Relaxed structures: Y2Cu2GeSn

Films of Y2Cu2GeSn with (11-20) faces were cut to different thicknesses. Each has the bulk's composition, and bare surfaces. The in-plane lattice was held at the bulk's, and all atoms relaxed.

The (11-20) surface of Y2Cu2GeSn (P3m1), 4.4 Å film, relaxed in r2SCAN:
12
Lattice="7.2663 0 0 0 7.5942 0 0 0 15.1785" pbc="T T F"
Sn 5.396 1.468 6.145
Y 7.262 3.82 6.223
Cu 0.716 0.854 6.481
Cu 6.179 6.584 6.702
Ge 1.554 6.123 6.818
Y 3.526 3.935 7.115
Y 3.526 0.138 8.063
Ge 1.554 2.326 8.361
Cu 6.179 2.786 8.476
Cu 0.716 4.651 8.697
Y 7.262 0.022 8.956
Sn 5.396 5.265 9.034

The (11-20) surface of Y2Cu2GeSn (P3m1), 4.4 Å film, relaxed in PBEsol:
12
Lattice="7.1238 0 0 0 7.5472 0 0 0 15.1785" pbc="T T F"
Sn 5.279 1.422 6.165
Y 7.102 3.804 6.186
Cu 0.728 0.882 6.52
Cu 6.064 6.512 6.728
Ge 1.523 6.112 6.809
Y 3.454 3.909 7.047
Y 3.454 0.135 8.132
Ge 1.523 2.339 8.369
Cu 6.064 2.739 8.451
Cu 0.728 4.656 8.658
Y 7.102 0.03 8.992
Sn 5.279 5.195 9.014

The (11-20) surface of Y2Cu2GeSn (P3m1), 6.5 Å film, relaxed in r2SCAN:
18
Lattice="7.2663 0 0 0 7.5942 0 0 0 17.357" pbc="T T F"
Sn 5.75 1.33 6.202
Ge 2.057 6.229 6.466
Cu 4.543 6.553 6.51
Cu 1.194 1.086 6.641
Y 3.543 3.61 6.564
Y 0.047 3.984 6.689
Y 3.459 0.223 8.678
Cu 5.5 2.445 8.678
Ge 1.735 2.547 8.678
Cu 2.001 5.066 8.678
Sn 5.23 5.072 8.678
Y 7.171 7.41 8.678
Cu 1.194 1.086 10.716
Y 0.047 3.984 10.668
Y 3.543 3.61 10.793
Cu 4.543 6.553 10.847
Ge 2.057 6.229 10.891
Sn 5.75 1.33 11.155

The (11-20) surface of Y2Cu2GeSn (P3m1), 6.5 Å film, relaxed in PBEsol:
18
Lattice="7.1238 0 0 0 7.5472 0 0 0 17.357" pbc="T T F"
Sn 5.653 1.271 6.238
Y 3.37 3.505 6.49
Ge 2.039 6.256 6.513
Y 7.068 4.091 6.59
Cu 4.531 6.401 6.568
Cu 1.212 1.177 6.673
Y 3.437 0.37 8.678
Cu 5.806 2.401 8.678
Ge 1.402 2.604 8.678
Sn 4.928 4.915 8.678
Cu 2.071 5.021 8.678
Y 7.06 7.211 8.678
Cu 1.212 1.177 10.684
Y 7.068 4.091 10.767
Ge 2.039 6.256 10.844
Cu 4.531 6.401 10.789
Y 3.37 3.505 10.867
Sn 5.653 1.271 11.119

The (11-20) surface of Y2Cu2GeSn (P3m1), 8.7 Å film, relaxed in r2SCAN:
24
Lattice="7.2663 0 0 0 7.5942 0 0 0 19.5354" pbc="T T F"
Sn 5.656 1.339 6.197
Cu 4.571 6.561 6.546
Cu 1.285 1.065 6.595
Y 0.071 3.847 6.586
Ge 2.028 6.22 6.567
Y 3.557 3.746 6.68
Ge 1.86 2.517 8.644
Cu 5.244 2.489 8.644
Sn 5.534 5.09 8.608
Y 7.216 7.579 8.602
Y 3.49 0.063 8.731
Cu 1.488 5.05 8.77
Cu 1.488 1.253 10.766
Y 3.49 3.86 10.804
Sn 5.534 1.293 10.928
Y 7.216 3.782 10.933
Ge 1.86 6.314 10.891
Cu 5.244 6.286 10.891
Y 0.071 0.049 12.949
Cu 1.285 4.862 12.94
Y 3.557 7.543 12.855
Ge 2.028 2.423 12.968
Cu 4.571 2.764 12.99
Sn 5.656 5.136 13.338

The (11-20) surface of Y2Cu2GeSn (P3m1), 8.7 Å film, relaxed in PBEsol:
24
Lattice="7.1238 0 0 0 7.5472 0 0 0 19.5354" pbc="T T F"
Sn 5.545 1.315 6.22
Cu 1.301 1.091 6.624
Y 0.063 3.827 6.57
Ge 1.985 6.194 6.581
Cu 4.509 6.49 6.576
Y 3.48 3.718 6.669
Cu 5.106 2.472 8.646
Sn 5.436 5.049 8.622
Y 7.077 7.539 8.606
Y 3.427 0.059 8.742
Ge 1.822 2.511 8.661
Cu 1.424 5.018 8.764
Cu 1.424 1.245 10.771
Y 3.427 3.833 10.793
Sn 5.436 1.276 10.914
Y 7.077 3.765 10.929
Cu 5.106 6.245 10.889
Ge 1.822 6.284 10.874
Cu 1.301 4.864 12.911
Y 3.48 7.492 12.867
Y 0.063 0.053 12.965
Ge 1.985 2.421 12.954
Cu 4.509 2.717 12.959
Sn 5.545 5.089 13.316
